Relaxed structures: CrSe2

Biaxial strain was applied to CrSe2 in the (0001) plane. Positive strain is tensile. The atoms and the rest of the lattice relaxed, so that the only stress is the imposed one.

CrSe2 (P63/mmc), relaxed in rVV10 (Quantum ESPRESSO):
{"group": "P6_3/mmc", "cell": {"a": 3.242, "c": 12.787}, "sites": [["Cr", "2c", "1/3", "2/3", 0.25], ["Se", "4f", "1/3", "2/3", 0.6265]]}

CrSe2 (P63/mmc), relaxed in LDA (CP2K):
{"group": "P6_3/mmc", "cell": {"a": 3.141, "c": 12.578}, "sites": [["Cr", "2c", "1/3", "2/3", 0.25], ["Se", "4f", "1/3", "2/3", 0.6266]]}

CrSe2 (P63/mmc), -2% biaxial strain in the (0001) plane, relaxed in rev-vdW-DF2 (VASP):
{"group": "P6_3/mmc", "cell": {"a": 3.131, "c": 12.89}, "sites": [["Cr", "2c", "1/3", "2/3", 0.25], ["Se", "4f", "1/3", "2/3", 0.6265]]}

CrSe2 (P63/mmc), -2% biaxial strain in the (0001) plane, relaxed in r2SCAN+rVV10 (VASP):
{"group": "P6_3/mmc", "cell": {"a": 3.136, "c": 12.982}, "sites": [["Cr", "2c", "1/3", "2/3", 0.25], ["Se", "4f", "1/3", "2/3", 0.6288]]}

CrSe2 (P63/mmc), -2% biaxial strain in the (0001) plane, relaxed in LDA (CP2K):
{"group": "P6_3/mmc", "cell": {"a": 3.078, "c": 12.733}, "sites": [["Cr", "2c", "1/3", "2/3", 0.25], ["Se", "4f", "1/3", "2/3", 0.6265]]}

CrSe2 (P63/mmc), -1% biaxial strain in the (0001) plane, relaxed in rev-vdW-DF2 (VASP):
{"group": "P6_3/mmc", "cell": {"a": 3.163, "c": 12.821}, "sites": [["Cr", "2c", "1/3", "2/3", 0.25], ["Se", "4f", "1/3", "2/3", 0.6266]]}

CrSe2 (P63/mmc), -1% biaxial strain in the (0001) plane, relaxed in r2SCAN+rVV10 (VASP):
{"group": "P6_3/mmc", "cell": {"a": 3.168, "c": 12.913}, "sites": [["Cr", "2c", "1/3", "2/3", 0.25], ["Se", "4f", "1/3", "2/3", 0.6289]]}

CrSe2 (P63/mmc), -1% biaxial strain in the (0001) plane, relaxed in LDA (CP2K):
{"group": "P6_3/mmc", "cell": {"a": 3.11, "c": 12.655}, "sites": [["Cr", "2c", "1/3", "2/3", 0.25], ["Se", "4f", "1/3", "2/3", 0.6266]]}

CrSe2 (P63/mmc), +1% biaxial strain in the (0001) plane, relaxed in rev-vdW-DF2 (VASP):
{"group": "P6_3/mmc", "cell": {"a": 3.227, "c": 12.682}, "sites": [["Cr", "2c", "1/3", "2/3", 0.25], ["Se", "4f", "1/3", "2/3", 0.6267]]}

CrSe2 (P63/mmc), +1% biaxial strain in the (0001) plane, relaxed in r2SCAN+rVV10 (VASP):
{"group": "P6_3/mmc", "cell": {"a": 3.232, "c": 12.775}, "sites": [["Cr", "2c", "1/3", "2/3", 0.25], ["Se", "4f", "1/3", "2/3", 0.629]]}

CrSe2 (P63/mmc), +1% biaxial strain in the (0001) plane, relaxed in LDA (CP2K):
{"group": "P6_3/mmc", "cell": {"a": 3.173, "c": 12.502}, "sites": [["Cr", "2c", "1/3", "2/3", 0.25], ["Se", "4f", "1/3", "2/3", 0.6266]]}

CrSe2 (P63/mmc), +2% biaxial strain in the (0001) plane, relaxed in rev-vdW-DF2 (VASP):
{"group": "P6_3/mmc", "cell": {"a": 3.259, "c": 12.613}, "sites": [["Cr", "2c", "1/3", "2/3", 0.25], ["Se", "4f", "1/3", "2/3", 0.6268]]}

CrSe2 (P63/mmc), +2% biaxial strain in the (0001) plane, relaxed in rVV10 (Quantum ESPRESSO):
{"group": "P6_3/mmc", "cell": {"a": 3.307, "c": 12.65}, "sites": [["Cr", "2c", "1/3", "2/3", 0.25], ["Se", "4f", "1/3", "2/3", 0.6265]]}

CrSe2 (P63/mmc), +2% biaxial strain in the (0001) plane, relaxed in r2SCAN+rVV10 (VASP):
{"group": "P6_3/mmc", "cell": {"a": 3.264, "c": 12.706}, "sites": [["Cr", "2c", "1/3", "2/3", 0.25], ["Se", "4f", "1/3", "2/3", 0.629]]}

CrSe2 (P63/mmc), +2% biaxial strain in the (0001) plane, relaxed in LDA (CP2K):
{"group": "P6_3/mmc", "cell": {"a": 3.204, "c": 12.426}, "sites": [["Cr", "2c", "1/3", "2/3", 0.25], ["Se", "4f", "1/3", "2/3", 0.6266]]}

CrSe2 (P63/mmc), +2% biaxial strain in the (0001) plane, other dimensions held, relaxed in rev-vdW-DF2 (VASP):
{"group": "P6_3/mmc", "cell": {"a": 3.259, "c": 12.747}, "sites": [["Cr", "2c", "1/3", "2/3", 0.25], ["Se", "4f", "1/3", "2/3", 0.6279]]}

CrSe2 (P63/mmc), +2% biaxial strain in the (0001) plane, other dimensions held, relaxed in r2SCAN+rVV10 (VASP):
{"group": "P6_3/mmc", "cell": {"a": 3.264, "c": 12.853}, "sites": [["Cr", "2c", "1/3", "2/3", 0.25], ["Se", "4f", "1/3", "2/3", 0.6303]]}

CrSe2 (P63/mmc), +2% biaxial strain in the (0001) plane, other dimensions held, relaxed in LDA (CP2K):
{"group": "P6_3/mmc", "cell": {"a": 3.204, "c": 12.58}, "sites": [["Cr", "2c", "1/3", "2/3", 0.25], ["Se", "4f", "1/3", "2/3", 0.628]]}
